SrGaAl2As (P3m1)

The starting structure is that of SrAl2Si2 (P-3m1), with Si replaced by equal parts of Ga and As in one ordered arrangement.

Structure relaxed by r2SCAN in the program VASP. Relaxed separately: PBEsol (GPAW) and the machine-learned potential SevenNet-l3i5.

Computing times, on virtual CPUs of a shared Intel Xeon server
Method | k-points | One run
r2SCAN (VASP) | 11×11×6 | not given
r2SCAN (GPAW) | 11×11×6 | 99 s on 8 CPUs
PBEsol (GPAW) | 11×11×6 | 75 s on 2 CPUs
SevenNet-l3i5 | n/a | under 1 s on 1 CPU
One run is the wall time to compute the 5-atom cell from scratch, at fixed geometry with those k-points, plus any analysis of its bands, orbitals and charges, which differs between methods.

The density of states is a broadened average over interpolated bands, and can be 20% or more from the value at the Fermi level itself.

Formation energy (eV/atom): r2SCAN gives −0.509, PBEsol gives −0.387, SevenNet-l3i5 gives −0.445
Volume per atom (Å³): r2SCAN gives 23.39, PBEsol gives 23.18, SevenNet-l3i5 gives 24.07
Bulk modulus (GPa): SevenNet-l3i5 gives 49
Density of states at E_F (states/eV per atom): r2SCAN gives 0.19, PBEsol gives 0.27

It has no band gap in r2SCAN.

At 0 K, SevenNet-l3i5 finds no imaginary vibration in a supercell of 20 atoms.

data_SrGaAl2As
_symmetry_space_group_name_H-M 'P3m1'
_symmetry_Int_Tables_number 156
_cell_length_a 4.234
_cell_length_b 4.234
_cell_length_c 7.533
_cell_angle_alpha 90
_cell_angle_beta 90
_cell_angle_gamma 120
loop_
_atom_site_label
_atom_site_fract_x
_atom_site_fract_y
_atom_site_fract_z
Al1 0.3333 0.6667 0.3634
Al2 0 0 0.6065
Ga1 0 0 0.2785
As1 0.3333 0.6667 0.7358
Sr1 0.6667 0.3333 0.0158